Relaxed structures: Ge5Si3

One point defect at a time was put into Ge5Si3: Ge vacancy (next to 1 Ge and 3 Si); Si interstitial. The perfect cell has 32 atoms. Its lattice was held, and the atoms relaxed.

Ge5Si3 (Pmm2), relaxed in r2SCAN (VASP):
{"group": "Pmm2", "cell": {"a": 3.945, "b": 7.893, "c": 5.567}, "sites": [["Ge", "1a", 0, 0, 0.7584], ["Ge", "1b", 0, 0.5, 0.7476], ["Ge", "1c", 0.5, 0, 0.5001], ["Ge", "2h", 0.5, 0.2542, 0.2471], ["Si", "1d", 0.5, 0.5, 0.4999], ["Si", "2g", 0, 0.2522, 0]]}

Ge5Si3 (Pmm2), relaxed in PBEsol (GPAW):
{"group": "Pmm2", "cell": {"a": 3.954, "b": 7.914, "c": 5.575}, "sites": [["Ge", "1a", 0, 0, 0.7583], ["Ge", "1b", 0, 0.5, 0.7476], ["Ge", "1c", 0.5, 0, 0.5], ["Ge", "2h", 0.5, 0.2541, 0.2471], ["Si", "1d", 0.5, 0.5, 0.4999], ["Si", "2g", 0, 0.2522, 0]]}

A neutral Ge vacancy (next to 1 Ge and 3 Si) in Ge5Si3 (Pmm2), 32-atom cell, relaxed in r2SCAN (VASP):
31
Lattice="-7.889 0 -5.5666 7.889 0 -5.5666 0 -7.8935 -5.5666" pbc="T T T"
Ge 0.06 -7.88 -15.297
Ge -1.973 -7.885 -13.943
Ge 1.972 -7.671 -13.699
Ge -1.975 -5.895 -12.517
Si 0.067 -5.901 -11.252
Si 3.878 -5.901 -11.252
Si -3.952 -5.917 -11.11
Si 0.015 -1.976 -11.118
Ge 0.023 -7.872 -9.849
Ge 3.921 -7.872 -9.849
Ge 0.018 -3.974 -9.777
Ge 3.926 -3.974 -9.777
Ge -4.004 -7.88 -9.731
Ge -3.971 -3.978 -9.682
Ge -1.972 -7.885 -8.376
Si -1.962 -3.961 -8.361
Si 5.906 -3.961 -8.361
Si 1.972 -3.948 -8.376
Si -5.917 -4.052 -8.228
Ge -1.97 -5.895 -6.951
Ge 1.972 -1.984 -6.968
Ge 1.972 -5.886 -6.945
Ge -5.917 -2.028 -6.94
Ge -1.974 -2.008 -6.941
Ge 5.918 -2.008 -6.941
Si -3.959 -1.976 -5.551
Si 0.024 -2.01 -5.565
Si 3.921 -2.01 -5.565
Si 0.007 -5.917 -5.544
Ge 0.027 -3.978 -4.116
Ge 1.972 -0.003 -2.809

A neutral Ge vacancy (next to 1 Ge and 3 Si) in Ge5Si3 (Pmm2), 32-atom cell, relaxed in PBEsol (GPAW):
31
Lattice="-7.9083 0 -5.5754 7.9083 0 -5.5754 0 -7.9136 -5.5754" pbc="T T T"
Ge 0.08 -7.894 -15.298
Ge -1.983 -7.898 -13.971
Ge 1.977 -7.612 -13.639
Ge -1.971 -5.911 -12.529
Si 0.15 -5.913 -11.354
Si 3.805 -5.913 -11.354
Si -3.961 -5.931 -11.117
Si 0.021 -1.976 -11.13
Ge 0.029 -7.873 -9.889
Ge 3.925 -7.873 -9.889
Ge 0.024 -4.001 -9.816
Ge 3.93 -4.001 -9.816
Ge -4.034 -7.894 -9.723
Ge -4 -3.995 -9.672
Ge -1.971 -7.898 -8.396
Si -1.96 -3.979 -8.381
Si 1.977 -3.955 -8.401
Si 5.914 -3.979 -8.381
Si -5.931 -4.152 -8.156
Ge -1.983 -5.911 -6.954
Ge 1.977 -5.901 -6.957
Ge -5.931 -2.044 -6.959
Ge -1.977 -2.012 -6.953
Ge 1.977 -1.977 -6.985
Ge 5.931 -2.012 -6.953
Si -3.975 -1.976 -5.554
Si 0.03 -2.022 -5.565
Si 3.924 -2.022 -5.565
Si 0.007 -5.931 -5.542
Ge 0.046 -3.995 -4.096
Ge 1.977 -0.007 -2.824

A neutral Si interstitial in Ge5Si3 (Pmm2), 32-atom cell, relaxed in r2SCAN (VASP):
{"group": "Fmm2", "cell": {"a": 15.778, "b": 15.787, "c": 11.133}, "sites": [["Ge", "4a", 0, 0, 0.117], ["Ge", "4a", 0, 0, 0.6288], ["Ge", "8b", 0.25, 0.25, 0.1161], ["Ge", "8c", 0, 0.2472, 0.1204], ["Ge", "8d", 0.2478, 0, 0.6209], ["Ge", "16e", 0.1249, 0.1224, 0.8734], ["Ge", "16e", 0.126, 0.2481, 0.7457], ["Ge", "16e", 0.1282, 0.1262, 0.3734], ["Si", "4a", 0, 0, 0.3751], ["Si", "8c", 0, 0.1246, 0.9945], ["Si", "8c", 0, 0.1263, 0.4987], ["Si", "8d", 0.126, 0, 0.7485], ["Si", "8d", 0.1262, 0, 0.2459], ["Si", "16e", 0.2482, 0.1241, 0.9976]]}

A neutral Si interstitial in Ge5Si3 (Pmm2), 32-atom cell, relaxed in PBEsol (GPAW):
{"group": "Fmm2", "cell": {"a": 15.817, "b": 15.827, "c": 11.151}, "sites": [["Ge", "4a", 0, 0, 0.1177], ["Ge", "4a", 0, 0, 0.6278], ["Ge", "8b", 0.25, 0.25, 0.1162], ["Ge", "8c", 0, 0.2464, 0.1212], ["Ge", "8d", 0.2472, 0, 0.6204], ["Ge", "16e", 0.1249, 0.1224, 0.8733], ["Ge", "16e", 0.126, 0.2483, 0.7459], ["Ge", "16e", 0.1277, 0.1257, 0.3734], ["Si", "4a", 0, 0, 0.3747], ["Si", "8c", 0, 0.1245, 0.9946], ["Si", "8c", 0, 0.1274, 0.5001], ["Si", "8d", 0.1258, 0, 0.7482], ["Si", "8d", 0.1273, 0, 0.2446], ["Si", "16e", 0.2484, 0.124, 0.9976]]}
